Relaxed structures: TiNbCN

The amount of Cl in TiNbCN was varied, by putting it in place of one C atom in cells of 52, 28 and 16 atoms. In each cell the atoms and the lattice relaxed.

Cl substituting for C in TiNbCN (R3m), 7.69% Cl, relaxed in r2SCAN (our DFT code):
{"group": "R3", "cell": {"a": 11.204, "c": 15.298}, "sites": [["C", "9b", 0.0271, 0.5888, 0.8066], ["C", "9b", 0.0495, 0.1787, 0.4693], ["C", "9b", 0.1022, 0.3593, 0.8056], ["C", "9b", 0.1779, 0.1287, 0.8044], ["Cl", "3a", 0, 0, 0.1376], ["N", "3a", 0, 0, 0.6308], ["N", "9b", 0.0316, 0.5933, 0.2934], ["N", "9b", 0.0505, 0.1779, 0.9675], ["N", "9b", 0.1034, 0.3631, 0.3002], ["N", "9b", 0.1786, 0.1276, 0.2979], ["Nb", "3a", 0, 0, 0.3859], ["Nb", "9b", 0.0254, 0.5937, 0.0542], ["Nb", "9b", 0.051, 0.1801, 0.7204], ["Nb", "9b", 0.1034, 0.3544, 0.0562], ["Nb", "9b", 0.1867, 0.7256, 0.7118], ["Ti", "3a", 0, 0, 0.8843], ["Ti", "9b", 0.0215, 0.5873, 0.546], ["Ti", "9b", 0.057, 0.2046, 0.2272], ["Ti", "9b", 0.1054, 0.3603, 0.5453], ["Ti", "9b", 0.1763, 0.1315, 0.5479]]}

Cl substituting for C in TiNbCN (R3m), 7.69% Cl, relaxed in PBEsol (our DFT code):
{"group": "R3", "cell": {"a": 11.13, "c": 15.152}, "sites": [["C", "9b", 0.0269, 0.5892, 0.5748], ["C", "9b", 0.0496, 0.1786, 0.2391], ["C", "9b", 0.1028, 0.3595, 0.5744], ["C", "9b", 0.1783, 0.1287, 0.5738], ["Cl", "3a", 0, 0, 0.9079], ["N", "3a", 0, 0, 0.4004], ["N", "9b", 0.0318, 0.5938, 0.0635], ["N", "9b", 0.0505, 0.1777, 0.7364], ["N", "9b", 0.1039, 0.3644, 0.0692], ["N", "9b", 0.1785, 0.1275, 0.0666], ["Nb", "3a", 0, 0, 0.1545], ["Nb", "9b", 0.0255, 0.5913, 0.8229], ["Nb", "9b", 0.05, 0.1795, 0.4893], ["Nb", "9b", 0.1027, 0.3557, 0.8246], ["Nb", "9b", 0.188, 0.7245, 0.4801], ["Ti", "3a", 0, 0, 0.6535], ["Ti", "9b", 0.0226, 0.5878, 0.3164], ["Ti", "9b", 0.0566, 0.2032, 0.9966], ["Ti", "9b", 0.1047, 0.3598, 0.316], ["Ti", "9b", 0.177, 0.1309, 0.3177]]}

Cl substituting for C in TiNbCN (R3m), 14.3% Cl, relaxed in r2SCAN (our DFT code):
{"group": "R3", "cell": {"a": 8.27, "c": 15.384}, "sites": [["C", "9b", 0.0497, 0.2404, 0.9923], ["C", "9b", 0.1418, 0.7151, 0.3236], ["Cl", "3a", 0, 0, 0.3246], ["N", "3a", 0, 0, 0.8203], ["N", "9b", 0.0595, 0.239, 0.4816], ["N", "9b", 0.1511, 0.7228, 0.8205], ["Nb", "3a", 0, 0, 0.5728], ["Nb", "9b", 0.0501, 0.2693, 0.2306], ["Nb", "9b", 0.1419, 0.7112, 0.5757], ["Ti", "3a", 0, 0, 0.0676], ["Ti", "9b", 0.0417, 0.2345, 0.7328], ["Ti", "9b", 0.1119, 0.7129, 0.0811]]}

Cl substituting for C in TiNbCN (R3m), 14.3% Cl, relaxed in PBEsol (our DFT code):
{"group": "R3", "cell": {"a": 8.206, "c": 15.25}, "sites": [["C", "9b", 0.0495, 0.2405, 0.9918], ["C", "9b", 0.1421, 0.7146, 0.3237], ["Cl", "3a", 0, 0, 0.3259], ["N", "3a", 0, 0, 0.8199], ["N", "9b", 0.0581, 0.2387, 0.4818], ["N", "9b", 0.1516, 0.7237, 0.8203], ["Nb", "3a", 0, 0, 0.5723], ["Nb", "9b", 0.0513, 0.2664, 0.2302], ["Nb", "9b", 0.1415, 0.7109, 0.5753], ["Ti", "3a", 0, 0, 0.0692], ["Ti", "9b", 0.0424, 0.2351, 0.7336], ["Ti", "9b", 0.1139, 0.7145, 0.0808]]}

Cl substituting for C in TiNbCN (R3m), 25% Cl, relaxed in r2SCAN (our DFT code):
{"group": "R3m", "cell": {"a": 6.299, "c": 15.545}, "sites": [["C", "9b", 0.0001, 0.5001, 0.2541], ["Cl", "3a", 0, 0, 0.2502], ["N", "3a", 0, 0, 0.7406], ["N", "9b", 0.1671, 0.3341, 0.0817], ["Nb", "3a", 0, 0, 0.5043], ["Nb", "9b", 0.0413, 0.5207, 0.4955], ["Ti", "3a", 0, 0, 0.9973], ["Ti", "9b", 0.1819, 0.3638, 0.3379]]}

Cl substituting for C in TiNbCN (R3m), 25% Cl, relaxed in PBEsol (our DFT code):
{"group": "R3m", "cell": {"a": 6.252, "c": 15.391}, "sites": [["C", "9b", 0.0002, 0.5001, 0.7465], ["Cl", "3a", 0, 0, 0.7481], ["N", "3a", 0, 0, 0.2576], ["N", "9b", 0, 0.5, 0.2521], ["Nb", "3a", 0, 0, 0.4962], ["Nb", "9b", 0.1846, 0.3692, 0.8386], ["Ti", "3a", 0, 0, 0.0029], ["Ti", "9b", 0.0299, 0.5149, 0.9945]]}

Cl substituting for C in TiNbCN (R3m), 25% Cl, relaxed in PBE (VASP):
{"group": "R3m", "cell": {"a": 6.318, "c": 15.545}, "sites": [["C", "9b", 0.1667, 0.3335, 0.5866], ["Cl", "3a", 0, 0, 0.2513], ["N", "3a", 0, 0, 0.7424], ["N", "9b", 0.1667, 0.3334, 0.0818], ["Nb", "3a", 0, 0, 0.5041], ["Nb", "9b", 0.0382, 0.5191, 0.495], ["Ti", "3a", 0, 0, 0.9968], ["Ti", "9b", 0.1824, 0.3647, 0.3384]]}
